Relaxed structures: NdNi2Si2

Films of NdNi2Si2 with (100) faces were cut to different thicknesses. Each has the bulk's composition, and bare surfaces. The in-plane lattice was held at the bulk's, and all atoms relaxed.

NdNi2Si2 (I4/mmm), spin-polarized, relaxed in PBEsol (VASP):
{"group": "I4/mmm", "cell": {"a": 3.965, "c": 9.606}, "sites": [["Nd", "2a", 0, 0, 0], ["Ni", "4d", 0, 0.5, 0.25], ["Si", "4e", 0, 0, 0.3712]]}

The (100) surface of NdNi2Si2 (I4/mmm), 4.0 Å film, spin-polarized, relaxed in PBEsol (VASP):
10
Lattice="9.605 0 0 0 3.9648 0 0 0 14.9826" pbc="T T F"
Si 1.251 1.982 6.34
Si 8.354 1.982 6.34
Nd 4.802 1.982 6.642
Ni 2.226 0 6.778
Ni 7.379 0 6.778
Ni 2.576 1.982 8.205
Ni 7.029 1.982 8.205
Nd 0 0 8.341
Si 3.551 0 8.643
Si 6.054 0 8.643
